Relaxed structures: YNbO4

In YNbO4, one Nb atom in 4 was replaced by Ru, Pb or Bi. All runs used one cell of 24 atoms, in which the atoms and the lattice relaxed.

Ru substituting for Nb in YNbO4 (C2/c), 1 in 4, spin-polarized, relaxed in r2SCAN (VASP):
24
Lattice="0.1741 -5.4938 3.8124 0.1741 5.4938 3.8124 -7.0012 0 -0.0157" pbc="T T T"
O -2.475 -0.349 0.792
Ru -4.332 1.066 0.943
O -6.19 -0.349 1.094
O -4.593 -2.278 2.467
O -1.082 3.185 2.495
O -4.168 0.374 2.67
Nb -6.004 -1.146 2.843
Y -5.978 4.055 2.824
Y -2.512 -1.439 2.875
O -0.856 0.34 3.032
O -0.407 -2.309 3.22
O -3.897 3.216 3.232
O -2.786 -3.209 4.422
O -6.257 2.314 4.402
O -5.766 -0.341 4.585
Y -0.657 -4.085 4.764
Nb -0.657 1.155 4.764
Y -4.158 1.467 4.756
O -2.55 -0.341 4.926
O -5.53 -3.209 5.089
O -2.059 2.314 5.109
O -0.459 0.34 6.495
Nb -2.313 -1.146 6.668
O -4.149 0.374 6.841

Ru substituting for Nb in YNbO4 (C2/c), 1 in 4, spin-polarized, relaxed in PBEsol (VASP):
24
Lattice="0.176 -5.4531 3.8082 0.176 5.4531 3.8082 -6.9268 0 -0.0225" pbc="T T T"
O -2.475 -0.334 0.807
Ru -4.285 1.034 0.938
O -6.095 -0.334 1.069
O -4.545 -2.269 2.454
O -1.071 3.156 2.484
O -4.142 0.363 2.682
Nb -5.937 -1.114 2.834
Y -5.91 4.018 2.815
Y -2.484 -1.435 2.869
O -0.826 0.327 3.007
O -0.397 -2.297 3.223
O -3.85 3.184 3.23
O -2.759 -3.181 4.41
O -6.191 2.304 4.385
O -5.72 -0.329 4.593
Y -4.109 1.461 4.746
Y -0.646 -4.046 4.757
Nb -0.646 1.122 4.757
O -2.498 -0.329 4.899
O -5.46 -3.181 5.083
O -2.028 2.304 5.107
O -0.466 0.327 6.508
Nb -2.282 -1.114 6.658
O -4.076 0.363 6.811

Pb substituting for Nb in YNbO4 (C2/c), 1 in 4, spin-polarized, relaxed in r2SCAN (VASP):
24
Lattice="0.1143 -5.5117 3.7761 0.1143 5.5117 3.7761 -7.2716 0 0.1065" pbc="T T T"
O -2.491 -0.381 0.734
Pb -4.516 1.25 1.011
O -6.541 -0.381 1.287
O -4.773 -2.398 2.624
O -1.174 3.202 2.587
O -4.32 0.236 2.809
Y -2.615 -1.385 2.86
Nb -6.223 -1.264 2.94
Y -6.303 4.127 2.937
O -0.472 -2.31 3.104
O -1.058 0.408 3.064
O -4.145 3.114 3.173
O -2.745 -3.045 4.456
O -6.54 2.328 4.479
O -6.099 -0.351 4.605
Y -0.766 -4.1 4.733
Nb -0.766 1.266 4.733
Y -4.402 1.37 4.787
O -2.705 -0.351 4.969
O -6.058 -3.045 5.117
O -2.263 2.328 5.094
O -0.474 0.408 6.403
Nb -2.581 -1.264 6.633
O -4.484 0.236 6.765

Pb substituting for Nb in YNbO4 (C2/c), 1 in 4, spin-polarized, relaxed in PBEsol (VASP):
24
Lattice="0.117 -5.4643 3.7611 0.117 5.4643 3.7611 -7.2223 0 0.0993" pbc="T T T"
O -2.483 -0.375 0.733
Pb -4.485 1.243 1.002
O -6.486 -0.375 1.272
O -4.734 -2.387 2.609
O -1.144 3.162 2.588
Y -2.601 -1.38 2.844
O -4.302 0.22 2.808
Nb -6.184 -1.254 2.93
Y -6.252 4.084 2.922
O -1.035 0.392 3.036
O -0.486 -2.302 3.079
O -4.118 3.077 3.157
O -2.719 -2.992 4.461
O -6.487 2.316 4.465
O -6.079 -0.329 4.591
Y -0.756 -4.056 4.714
Nb -0.756 1.242 4.714
Y -4.368 1.361 4.763
O -2.657 -0.329 4.936
O -6.017 -2.992 5.066
O -2.249 2.316 5.062
O -0.478 0.392 6.392
Nb -2.551 -1.254 6.597
O -4.433 0.22 6.718

Bi substituting for Nb in YNbO4 (C2/c), 1 in 4, relaxed in r2SCAN (VASP):
24
Lattice="0.1476 -5.5107 3.8082 0.1476 5.5107 3.8082 -7.1699 0 0.0402" pbc="T T T"
O -2.532 -0.366 0.744
Bi -4.444 1.188 0.977
O -6.356 -0.366 1.21
O -4.696 -2.336 2.581
O -1.115 3.191 2.556
O -4.216 0.312 2.794
Y -2.557 -1.421 2.865
Nb -6.154 -1.232 2.932
Y -6.184 4.09 2.897
O -0.946 0.363 3.055
O -0.456 -2.32 3.166
O -4.045 3.175 3.181
O -2.727 -3.1 4.454
O -6.429 2.319 4.475
O -5.96 -0.351 4.608
Y -0.712 -4.102 4.765
Nb -0.712 1.204 4.765
Y -4.297 1.442 4.785
O -2.633 -0.351 4.963
O -5.867 -3.1 5.117
O -2.165 2.319 5.096
O -0.477 0.363 6.476
Nb -2.439 -1.232 6.639
O -4.377 0.312 6.777

Bi substituting for Nb in YNbO4 (C2/c), 1 in 4, relaxed in PBEsol (VASP):
24
Lattice="0.1535 -5.4704 3.8077 0.1535 5.4704 3.8077 -7.0925 0 0.0261" pbc="T T T"
O -2.522 -0.356 0.756
Bi -4.394 1.156 0.968
O -6.267 -0.356 1.181
O -4.645 -2.321 2.568
O -1.096 3.156 2.552
O -4.192 0.299 2.812
Y -2.528 -1.418 2.857
Nb -6.088 -1.2 2.927
Y -6.107 4.052 2.887
O -0.902 0.343 3.032
O -0.447 -2.314 3.166
O -3.991 3.15 3.176
O -2.688 -3.058 4.453
O -6.354 2.305 4.459
O -5.915 -0.336 4.62
Y -0.695 -4.066 4.763
Nb -0.695 1.165 4.763
Y -4.241 1.443 4.776
O -2.567 -0.336 4.932
O -5.794 -3.058 5.098
O -2.128 2.305 5.093
O -0.488 0.343 6.494
Nb -2.394 -1.2 6.625
O -4.29 0.299 6.74
